Relaxed structures: In4Al2N4AsP

A uniaxial stress strained In4Al2N4AsP along [010]. Positive strain is tensile. Indices refer to the conventional cell of the ordered crystal (Cm). The atoms and the rest of the lattice relaxed, so that the only stress is the imposed one.

In4Al2N4AsP (Cm), +1% uniaxial strain along [010], relaxed in r2SCAN (VASP):
{"group": "Cm", "cell": {"a": 13.194, "b": 3.731, "c": 8.742, "beta": 105.61}, "sites": [["Al", "2a", 0.0957, 0.5, 0.7432], ["Al", "2a", 0.2768, 0, 0.0955], ["As", "2a", 0.265, 0.5, 0.9244], ["In", "2a", 0.0545, 0.5, 0.1058], ["In", "2a", 0.2328, 0, 0.4388], ["In", "2a", 0.3992, 0.5, 0.7584], ["In", "2a", 0.4355, 0.5, 0.3609], ["N", "2a", 0.1558, 0, 0.1798], ["N", "2a", 0.3216, 0.5, 0.5011], ["N", "2a", 0.4185, 0, 0.2225], ["N", "2a", 0.4893, 0, 0.8438], ["P", "2a", 0.0954, 0, 0.5857]]}

In4Al2N4AsP (Cm), +1% uniaxial strain along [010], relaxed in PBEsol (VASP):
{"group": "Cm", "cell": {"a": 13.188, "b": 3.715, "c": 8.733, "beta": 105.73}, "sites": [["Al", "2a", 0.0953, 0.5, 0.7438], ["Al", "2a", 0.2767, 0, 0.097], ["As", "2a", 0.2657, 0.5, 0.9236], ["In", "2a", 0.054, 0.5, 0.1061], ["In", "2a", 0.2327, 0, 0.4384], ["In", "2a", 0.3993, 0.5, 0.7572], ["In", "2a", 0.4359, 0.5, 0.361], ["N", "2a", 0.1549, 0, 0.1798], ["N", "2a", 0.3219, 0.5, 0.5004], ["N", "2a", 0.4193, 0, 0.2227], ["N", "2a", 0.4885, 0, 0.8445], ["P", "2a", 0.0959, 0, 0.5854]]}

In4Al2N4AsP (Cm), +1% uniaxial strain along [010], relaxed in LDA (CP2K):
{"group": "Cm", "cell": {"a": 13.104, "b": 3.688, "c": 8.668, "beta": 105.75}, "sites": [["Al", "2a", 0.0949, 0.5, 0.7433], ["Al", "2a", 0.2771, 0, 0.0959], ["As", "2a", 0.2645, 0.5, 0.9239], ["In", "2a", 0.0546, 0.5, 0.1064], ["In", "2a", 0.2325, 0, 0.4388], ["In", "2a", 0.3986, 0.5, 0.7587], ["In", "2a", 0.436, 0.5, 0.3608], ["N", "2a", 0.1557, 0, 0.1795], ["N", "2a", 0.3222, 0.5, 0.5009], ["N", "2a", 0.4193, 0, 0.2216], ["N", "2a", 0.4888, 0, 0.8443], ["P", "2a", 0.0958, 0, 0.5859]]}

In4Al2N4AsP (Cm), +2% uniaxial strain along [010], relaxed in r2SCAN (VASP):
{"group": "Cm", "cell": {"a": 13.151, "b": 3.768, "c": 8.723, "beta": 105.75}, "sites": [["Al", "2a", 0.0958, 0.5, 0.7429], ["Al", "2a", 0.2766, 0, 0.0954], ["As", "2a", 0.2657, 0.5, 0.9261], ["In", "2a", 0.0543, 0.5, 0.1057], ["In", "2a", 0.2331, 0, 0.4387], ["In", "2a", 0.3994, 0.5, 0.7581], ["In", "2a", 0.4356, 0.5, 0.3604], ["N", "2a", 0.1551, 0, 0.179], ["N", "2a", 0.321, 0.5, 0.5001], ["N", "2a", 0.4187, 0, 0.2237], ["N", "2a", 0.4887, 0, 0.8428], ["P", "2a", 0.096, 0, 0.5871]]}

In4Al2N4AsP (Cm), +2% uniaxial strain along [010], relaxed in PBEsol (VASP):
{"group": "Cm", "cell": {"a": 13.133, "b": 3.752, "c": 8.714, "beta": 105.89}, "sites": [["Al", "2a", 0.0955, 0.5, 0.7435], ["Al", "2a", 0.2764, 0, 0.0964], ["As", "2a", 0.2666, 0.5, 0.9257], ["In", "2a", 0.0537, 0.5, 0.1059], ["In", "2a", 0.2329, 0, 0.4382], ["In", "2a", 0.3995, 0.5, 0.7571], ["In", "2a", 0.436, 0.5, 0.3603], ["N", "2a", 0.1541, 0, 0.1791], ["N", "2a", 0.3213, 0.5, 0.4995], ["N", "2a", 0.4196, 0, 0.224], ["N", "2a", 0.4879, 0, 0.8435], ["P", "2a", 0.0965, 0, 0.587]]}

In4Al2N4AsP (Cm), +2% uniaxial strain along [010], relaxed in LDA (CP2K):
{"group": "Cm", "cell": {"a": 13.057, "b": 3.725, "c": 8.649, "beta": 105.9}, "sites": [["Al", "2a", 0.0951, 0.5, 0.7431], ["Al", "2a", 0.2769, 0, 0.0957], ["As", "2a", 0.2653, 0.5, 0.9257], ["In", "2a", 0.0545, 0.5, 0.1062], ["In", "2a", 0.2328, 0, 0.4386], ["In", "2a", 0.3988, 0.5, 0.7584], ["In", "2a", 0.4361, 0.5, 0.3601], ["N", "2a", 0.1549, 0, 0.1788], ["N", "2a", 0.3215, 0.5, 0.4999], ["N", "2a", 0.4196, 0, 0.2228], ["N", "2a", 0.4882, 0, 0.8433], ["P", "2a", 0.0963, 0, 0.5874]]}

In4Al2N4AsP (Cm), +3% uniaxial strain along [010], relaxed in r2SCAN (VASP):
{"group": "Cm", "cell": {"a": 13.107, "b": 3.805, "c": 8.705, "beta": 105.9}, "sites": [["Al", "2a", 0.0959, 0.5, 0.7427], ["Al", "2a", 0.2765, 0, 0.0953], ["As", "2a", 0.2665, 0.5, 0.9278], ["In", "2a", 0.054, 0.5, 0.1056], ["In", "2a", 0.2334, 0, 0.4384], ["In", "2a", 0.3996, 0.5, 0.7577], ["In", "2a", 0.4356, 0.5, 0.3598], ["N", "2a", 0.1544, 0, 0.1783], ["N", "2a", 0.3203, 0.5, 0.4991], ["N", "2a", 0.419, 0, 0.2249], ["N", "2a", 0.4881, 0, 0.8418], ["P", "2a", 0.0966, 0, 0.5886]]}

In4Al2N4AsP (Cm), +3% uniaxial strain along [010], relaxed in PBEsol (VASP):
{"group": "Cm", "cell": {"a": 13.088, "b": 3.789, "c": 8.696, "beta": 106.04}, "sites": [["Al", "2a", 0.0957, 0.5, 0.7432], ["Al", "2a", 0.2762, 0, 0.0963], ["As", "2a", 0.2674, 0.5, 0.9275], ["In", "2a", 0.0535, 0.5, 0.1057], ["In", "2a", 0.2332, 0, 0.438], ["In", "2a", 0.3997, 0.5, 0.7567], ["In", "2a", 0.436, 0.5, 0.3597], ["N", "2a", 0.1534, 0, 0.1783], ["N", "2a", 0.3206, 0.5, 0.4985], ["N", "2a", 0.4199, 0, 0.2252], ["N", "2a", 0.4873, 0, 0.8424], ["P", "2a", 0.0971, 0, 0.5885]]}

In4Al2N4AsP (Cm), +3% uniaxial strain along [010], relaxed in LDA (CP2K):
{"group": "Cm", "cell": {"a": 13.013, "b": 3.762, "c": 8.63, "beta": 106.05}, "sites": [["Al", "2a", 0.0952, 0.5, 0.7429], ["Al", "2a", 0.2767, 0, 0.0957], ["As", "2a", 0.2661, 0.5, 0.9275], ["In", "2a", 0.0543, 0.5, 0.106], ["In", "2a", 0.2331, 0, 0.4384], ["In", "2a", 0.3991, 0.5, 0.758], ["In", "2a", 0.4362, 0.5, 0.3595], ["N", "2a", 0.1542, 0, 0.178], ["N", "2a", 0.3208, 0.5, 0.4989], ["N", "2a", 0.4199, 0, 0.224], ["N", "2a", 0.4875, 0, 0.8423], ["P", "2a", 0.0969, 0, 0.5888]]}

In4Al2N4AsP (Cm), +3% uniaxial strain along [010], other dimensions held, relaxed in r2SCAN (VASP):
{"group": "Cm", "cell": {"a": 13.237, "b": 3.805, "c": 8.759, "beta": 105.47}, "sites": [["Al", "2a", 0.0958, 0.5, 0.7425], ["Al", "2a", 0.277, 0, 0.0951], ["As", "2a", 0.2652, 0.5, 0.9259], ["In", "2a", 0.0548, 0.5, 0.1058], ["In", "2a", 0.2333, 0, 0.4389], ["In", "2a", 0.3998, 0.5, 0.7585], ["In", "2a", 0.435, 0.5, 0.3602], ["N", "2a", 0.1558, 0, 0.1794], ["N", "2a", 0.3208, 0.5, 0.5006], ["N", "2a", 0.4183, 0, 0.2236], ["N", "2a", 0.489, 0, 0.8428], ["P", "2a", 0.0952, 0, 0.5866]]}

In4Al2N4AsP (Cm), +3% uniaxial strain along [010], other dimensions held, relaxed in PBEsol (VASP):
{"group": "Cm", "cell": {"a": 13.232, "b": 3.789, "c": 8.751, "beta": 105.59}, "sites": [["Al", "2a", 0.0954, 0.5, 0.7429], ["Al", "2a", 0.2769, 0, 0.0961], ["As", "2a", 0.2659, 0.5, 0.9253], ["In", "2a", 0.0545, 0.5, 0.1061], ["In", "2a", 0.2332, 0, 0.4387], ["In", "2a", 0.4, 0.5, 0.7577], ["In", "2a", 0.4353, 0.5, 0.3601], ["N", "2a", 0.1549, 0, 0.1795], ["N", "2a", 0.3211, 0.5, 0.5002], ["N", "2a", 0.4191, 0, 0.2237], ["N", "2a", 0.4883, 0, 0.8435], ["P", "2a", 0.0954, 0, 0.5861]]}

In4Al2N4AsP (Cm), +3% uniaxial strain along [010], other dimensions held, relaxed in LDA (CP2K):
{"group": "Cm", "cell": {"a": 13.153, "b": 3.762, "c": 8.687, "beta": 105.6}, "sites": [["Al", "2a", 0.0951, 0.5, 0.7426], ["Al", "2a", 0.2773, 0, 0.0954], ["As", "2a", 0.2647, 0.5, 0.9254], ["In", "2a", 0.0551, 0.5, 0.1064], ["In", "2a", 0.2331, 0, 0.439], ["In", "2a", 0.3994, 0.5, 0.759], ["In", "2a", 0.4354, 0.5, 0.3599], ["N", "2a", 0.1556, 0, 0.1792], ["N", "2a", 0.3213, 0.5, 0.5005], ["N", "2a", 0.4192, 0, 0.2227], ["N", "2a", 0.4885, 0, 0.8434], ["P", "2a", 0.0954, 0, 0.5865]]}
